Relaxed structures: BaSrCa2N2Cl2

In BaSrCa2N2Cl2, one Cl atom in 8 (next to 3 Ca and 3 Sr) was replaced by S, Se or Te. All runs used one cell of 32 atoms, in which the atoms and the lattice relaxed.

BaSrCa2N2Cl2 (R3m), relaxed in PBE:
{"group": "R3m", "cell": {"a": 3.822, "c": 42.361}, "sites": [["Ba", "3a", 0, 0, 0.1138], ["Ca", "3a", 0, 0, 0.3822], ["Ca", "3a", 0, 0, 0.8871], ["Cl", "3a", 0, 0, 0.0017], ["Cl", "3a", 0, 0, 0.5067], ["N", "3a", 0, 0, 0.2495], ["N", "3a", 0, 0, 0.7444], ["Sr", "3a", 0, 0, 0.6144]]}

S substituting for Cl (next to 3 Ca and 3 Sr) in BaSrCa2N2Cl2 (R3m), 1 in 8, spin-polarized, relaxed in PBE:
{"group": "R3m", "cell": {"a": 7.664, "c": 42.025}, "sites": [["Ba", "3a", 0, 0, 0.6135], ["Ba", "9b", 0.1681, 0.3362, 0.946], ["Ca", "3a", 0, 0, 0.3874], ["Ca", "3a", 0, 0, 0.8819], ["Ca", "9b", 0.1677, 0.3353, 0.7205], ["Ca", "9b", 0.1724, 0.3448, 0.2132], ["Cl", "3a", 0, 0, 0.0071], ["Cl", "9b", 0.0009, 0.5004, 0.5012], ["Cl", "9b", 0.1669, 0.3337, 0.3409], ["N", "3a", 0, 0, 0.2435], ["N", "3a", 0, 0, 0.7502], ["N", "9b", 0.0015, 0.5008, 0.7497], ["N", "9b", 0.1675, 0.3351, 0.5778], ["S", "3a", 0, 0, 0.501], ["Sr", "3a", 0, 0, 0.1155], ["Sr", "9b", 0.0081, 0.5041, 0.1173]]}

Se substituting for Cl (next to 3 Ca and 3 Sr) in BaSrCa2N2Cl2 (R3m), 1 in 8, spin-polarized, relaxed in PBE:
{"group": "R3m", "cell": {"a": 7.677, "c": 42.253}, "sites": [["Ba", "3a", 0, 0, 0.3866], ["Ba", "9b", 0.0021, 0.5011, 0.3868], ["Ca", "3a", 0, 0, 0.1178], ["Ca", "3a", 0, 0, 0.6127], ["Ca", "9b", 0.0029, 0.5014, 0.6133], ["Ca", "9b", 0.0052, 0.5026, 0.1191], ["Cl", "3a", 0, 0, 0.993], ["Cl", "9b", 0.0004, 0.5002, 0.9926], ["Cl", "9b", 0.1673, 0.3346, 0.8321], ["N", "3a", 0, 0, 0.2505], ["N", "3a", 0, 0, 0.7561], ["N", "9b", 0.0032, 0.5016, 0.7548], ["N", "9b", 0.1678, 0.3357, 0.5842], ["Se", "3a", 0, 0, 0.499], ["Sr", "3a", 0, 0, 0.8847], ["Sr", "9b", 0.1689, 0.3378, 0.217]]}

Te substituting for Cl (next to 3 Ca and 3 Sr) in BaSrCa2N2Cl2 (R3m), 1 in 8, spin-polarized, relaxed in PBE:
{"group": "R3m", "cell": {"a": 7.714, "c": 42.59}, "sites": [["Ba", "3a", 0, 0, 0.6132], ["Ba", "9b", 0.1668, 0.3336, 0.9477], ["Ca", "3a", 0, 0, 0.3871], ["Ca", "3a", 0, 0, 0.8829], ["Ca", "9b", 0.0057, 0.5028, 0.8826], ["Ca", "9b", 0.168, 0.3359, 0.7196], ["Cl", "3a", 0, 0, 0.0068], ["Cl", "9b", 0.0012, 0.5006, 0.5015], ["Cl", "9b", 0.1667, 0.3335, 0.3404], ["N", "3a", 0, 0, 0.2448], ["N", "3a", 0, 0, 0.7481], ["N", "9b", 0.0031, 0.5016, 0.7483], ["N", "9b", 0.1695, 0.3389, 0.5797], ["Sr", "3a", 0, 0, 0.1147], ["Sr", "9b", 0.1679, 0.3358, 0.4473], ["Te", "3a", 0, 0, 0.5011]]}
